Relaxed structures: ZrMo2SiC4

Films of ZrMo2SiC4 with (11-20) faces were cut to different thicknesses. Each has the bulk's composition, and bare surfaces. Indices refer to the conventional cell of the ordered crystal (P3m1). The in-plane lattice was held at the bulk's, and all atoms relaxed.

ZrMo2SiC4 (P3m1), relaxed in r2SCAN+rVV10:
{"group": "P3m1", "cell": {"a": 3.424, "c": 10.105}, "sites": [["C", "1a", 0, 0, 0.7714], ["C", "1b", "1/3", "2/3", 0.0033], ["C", "1b", "1/3", "2/3", 0.4595], ["C", "1c", "2/3", "1/3", 0.2169], ["Mo", "1b", "1/3", "2/3", 0.227], ["Mo", "1c", "2/3", "1/3", 0.4266], ["Si", "1a", 0, 0, 0.9551], ["Zr", "1b", "1/3", "2/3", 0.6921]]}

The (11-20) surface of ZrMo2SiC4 (P3m1), 3.4 Å film, relaxed in r2SCAN:
16
Lattice="10.1296 0 0 0 5.9388 0 0 0 14.7075" pbc="T T F"
Zr 3.195 1.38 6.342
C 7.61 4.988 6.333
C 5.399 1.277 6.492
Mo 5.694 5.264 6.567
C 2.536 5.346 6.652
Mo 7.886 1.071 6.759
C 9.977 1.019 6.935
Si 0.734 5.39 7.041
Si 0.734 2.421 7.667
C 9.977 3.988 7.773
Mo 7.886 4.041 7.949
Mo 5.694 2.294 8.14
C 2.536 2.376 8.056
C 5.399 4.246 8.216
C 7.61 2.019 8.374
Zr 3.195 4.349 8.365

The (11-20) surface of ZrMo2SiC4 (P3m1), 3.4 Å film, relaxed in PBEsol:
16
Lattice="10.0224 0 0 0 5.915 0 0 0 14.7075" pbc="T T F"
Zr 3.172 1.37 6.317
C 5.368 1.284 6.425
C 7.517 4.985 6.364
Mo 5.58 5.235 6.601
C 2.579 5.293 6.635
Mo 7.742 1.08 6.714
C 9.863 1.02 6.908
Si 0.754 5.364 7.034
Si 0.754 2.407 7.674
C 9.863 3.977 7.8
Mo 7.742 4.037 7.994
C 2.579 2.336 8.073
Mo 5.58 2.278 8.107
C 7.517 2.028 8.343
C 5.368 4.242 8.283
Zr 3.172 4.327 8.391

The (11-20) surface of ZrMo2SiC4 (P3m1), 5.1 Å film, relaxed in r2SCAN:
24
Lattice="10.1296 0 0 0 5.9388 0 0 0 16.4151" pbc="T T F"
C 7.615 4.804 6.229
Mo 5.742 4.885 6.345
C 2.373 3.042 6.42
Zr 3.163 1.1 6.533
C 5.511 0.845 6.58
C 10.02 1.149 6.686
Mo 8.125 0.736 6.847
Si 0.646 2.828 6.899
Si 0.448 0.019 8.208
C 2.339 0.098 8.208
Mo 5.751 1.984 8.208
C 7.736 2.171 8.208
Zr 3.169 3.979 8.208
C 10.077 4.04 8.208
C 5.465 4.114 8.208
Mo 7.717 4.204 8.208
Si 0.646 2.828 9.516
Mo 8.125 0.736 9.568
C 10.02 1.149 9.729
C 5.511 0.845 9.835
Zr 3.163 1.1 9.883
C 2.373 3.042 9.995
Mo 5.742 4.885 10.07
C 7.615 4.804 10.186

The (11-20) surface of ZrMo2SiC4 (P3m1), 5.1 Å film, relaxed in PBEsol:
24
Lattice="10.0224 0 0 0 5.915 0 0 0 16.4151" pbc="T T F"
C 7.538 4.731 6.216
Mo 5.667 4.837 6.342
C 2.366 3.023 6.415
C 5.546 0.842 6.581
Zr 3.214 1.108 6.571
C 9.833 1.168 6.7
Mo 7.938 0.715 6.84
Si 0.634 2.813 6.901
Si 0.407 0.047 8.208
C 2.309 0.12 8.208
Mo 5.703 2.004 8.208
C 7.695 2.172 8.208
Zr 3.124 3.973 8.208
C 9.955 4.037 8.208
C 5.412 4.13 8.208
Mo 7.649 4.191 8.208
Si 0.634 2.813 9.514
Mo 7.938 0.715 9.575
C 9.833 1.168 9.715
C 5.546 0.842 9.834
Zr 3.214 1.108 9.844
C 2.366 3.023 10
Mo 5.667 4.837 10.073
C 7.538 4.731 10.199

The (11-20) surface of ZrMo2SiC4 (P3m1), 6.8 Å film, relaxed in r2SCAN:
32
Lattice="10.1296 0 0 0 5.9388 0 0 0 18.1226" pbc="T T F"
C 7.735 4.876 6.309
C 2.295 2.951 6.413
Mo 5.823 4.935 6.379
C 5.621 0.891 6.523
Zr 3.252 1.079 6.526
Mo 8 0.877 6.639
C 9.93 1.126 6.846
Si 0.626 2.784 7.025
C 2.347 0.059 8.093
Mo 5.718 2.021 8.167
Zr 3.111 3.96 8.179
C 5.426 4.028 8.15
Mo 7.773 4.012 8.173
Si 0.486 5.917 8.207
C 7.829 2.017 8.255
C 10.09 3.998 8.276
C 10.09 1.028 9.847
Zr 3.111 0.99 9.944
Mo 7.773 1.042 9.949
Si 0.486 2.947 9.916
C 7.829 4.987 9.868
C 5.426 1.059 9.973
C 2.347 3.028 10.029
Mo 5.718 4.99 9.955
Si 0.626 5.754 11.098
C 9.93 4.095 11.276
Mo 8 3.846 11.484
C 5.621 3.86 11.599
Zr 3.252 4.048 11.596
Mo 5.823 1.966 11.744
C 2.295 5.921 11.71
C 7.735 1.907 11.813

The (11-20) surface of ZrMo2SiC4 (P3m1), 6.8 Å film, relaxed in PBEsol:
32
Lattice="10.0224 0 0 0 5.915 0 0 0 18.1226" pbc="T T F"
C 7.595 4.731 6.23
C 2.31 2.969 6.421
Mo 5.717 4.844 6.384
C 5.586 0.839 6.522
Zr 3.253 1.094 6.537
Mo 7.882 0.746 6.719
C 9.792 1.157 6.844
Si 0.632 2.793 7.033
C 2.32 0.085 8.083
Mo 5.69 2.019 8.141
Si 0.452 0 8.215
C 7.777 2.083 8.206
Zr 3.089 3.97 8.2
C 5.38 4.032 8.204
Mo 7.697 4.063 8.204
C 9.978 4.007 8.288
C 9.978 1.05 9.835
Zr 3.089 1.013 9.923
C 5.38 1.074 9.919
Mo 7.697 1.106 9.919
Si 0.452 2.958 9.907
C 7.777 5.041 9.917
C 2.32 3.043 10.04
Mo 5.69 4.976 9.982
Si 0.632 5.751 11.09
C 9.792 4.115 11.278
Mo 7.882 3.704 11.403
C 5.586 3.797 11.6
Zr 3.253 4.052 11.586
C 2.31 0.011 11.702
Mo 5.717 1.886 11.738
C 7.595 1.773 11.892

The (11-20) surface of ZrMo2SiC4 (P3m1), 8.5 Å film, relaxed in r2SCAN:
40
Lattice="10.1296 0 0 0 5.9388 0 0 0 19.8301" pbc="T T F"
C 2.255 2.913 6.406
Mo 5.86 4.949 6.379
C 7.81 4.943 6.399
C 5.621 0.924 6.46
Mo 8.011 0.943 6.528
Zr 3.237 1.056 6.486
C 9.931 1.088 6.916
Si 0.608 2.764 7.075
C 2.367 0.03 8.069
Mo 5.722 2.012 8.123
Zr 3.138 3.941 8.141
C 5.456 4.036 8.121
C 7.826 1.982 8.2
Mo 7.773 3.989 8.181
C 10.065 3.987 8.314
Si 0.507 5.901 8.299
Zr 3.073 1.007 9.915
C 5.422 1.041 9.915
Mo 7.765 0.995 9.915
C 10.118 0.971 9.915
Si 0.47 2.964 9.915
C 2.328 3.04 9.915
Mo 5.751 4.969 9.915
C 7.85 4.956 9.915
C 10.065 3.987 11.516
Si 0.507 5.901 11.531
C 7.826 1.982 11.631
Mo 7.773 3.989 11.649
Mo 5.722 2.012 11.707
Zr 3.138 3.941 11.689
C 5.456 4.036 11.709
C 2.367 0.03 11.761
Si 0.608 2.764 12.755
C 9.931 1.088 12.914
Mo 8.011 0.943 13.302
Zr 3.237 1.056 13.344
C 5.621 0.924 13.37
C 2.255 2.913 13.424
C 7.81 4.943 13.431
Mo 5.86 4.949 13.451

The (11-20) surface of ZrMo2SiC4 (P3m1), 8.5 Å film, relaxed in PBEsol:
40
Lattice="10.0224 0 0 0 5.915 0 0 0 19.8301" pbc="T T F"
C 2.262 2.909 6.417
Mo 5.775 4.914 6.383
C 7.72 4.891 6.383
C 5.584 0.927 6.465
Mo 7.879 0.917 6.544
Zr 3.231 1.047 6.509
C 9.814 1.085 6.921
Si 0.61 2.748 7.096
C 2.347 0.034 8.079
Mo 5.669 2.011 8.134
C 5.405 4.03 8.13
C 7.77 1.981 8.201
Zr 3.117 3.927 8.156
Mo 7.685 3.978 8.183
C 9.943 3.979 8.32
Si 0.484 5.879 8.308
Zr 3.052 1.009 9.915
C 5.376 1.046 9.915
Mo 7.682 0.998 9.915
C 9.988 0.977 9.915
Si 0.437 2.949 9.915
C 2.295 3.026 9.915
C 7.777 4.944 9.915
Mo 5.683 4.95 9.915
C 9.943 3.979 11.51
Si 0.484 5.879 11.522
C 7.77 1.981 11.629
Mo 7.685 3.978 11.647
Mo 5.669 2.011 11.696
Zr 3.117 3.927 11.674
C 5.405 4.03 11.7
C 2.347 0.034 11.751
Si 0.61 2.748 12.734
C 9.814 1.085 12.909
Mo 7.879 0.917 13.286
Zr 3.231 1.047 13.321
C 5.584 0.927 13.365
C 2.262 2.909 13.413
Mo 5.775 4.914 13.447
C 7.72 4.891 13.447

The (11-20) surface of ZrMo2SiC4 (P3m1), 8.5 Å film, relaxed in r2SCAN+rVV10:
40
Lattice="10.1055 0 0 0 5.9297 0 0 0 19.8301" pbc="T T F"
C 2.253 2.915 6.403
Mo 5.842 4.935 6.378
C 7.794 4.931 6.399
C 5.609 0.922 6.459
Mo 7.985 0.94 6.526
Zr 3.229 1.052 6.485
C 9.908 1.087 6.916
Si 0.606 2.763 7.074
C 2.362 0.032 8.071
Mo 5.709 2.007 8.125
Zr 3.132 3.936 8.144
C 5.443 4.031 8.123
C 7.812 1.977 8.199
Mo 7.755 3.982 8.182
C 10.04 3.983 8.316
Si 0.504 5.893 8.301
Zr 3.067 1.007 9.915
C 5.409 1.04 9.915
Mo 7.748 0.994 9.915
C 10.092 0.972 9.915
Si 0.466 2.959 9.915
C 2.322 3.036 9.915
C 7.835 4.947 9.915
Mo 5.735 4.96 9.915
C 10.04 3.983 11.514
Si 0.504 5.893 11.529
C 7.812 1.977 11.631
Mo 7.755 3.982 11.648
Mo 5.709 2.007 11.705
Zr 3.132 3.936 11.686
C 5.443 4.031 11.707
C 2.362 0.032 11.759
Si 0.606 2.763 12.757
C 9.908 1.087 12.914
Mo 7.985 0.94 13.304
Zr 3.229 1.052 13.345
C 5.609 0.922 13.371
C 2.253 2.915 13.427
C 7.794 4.931 13.431
Mo 5.842 4.935 13.452
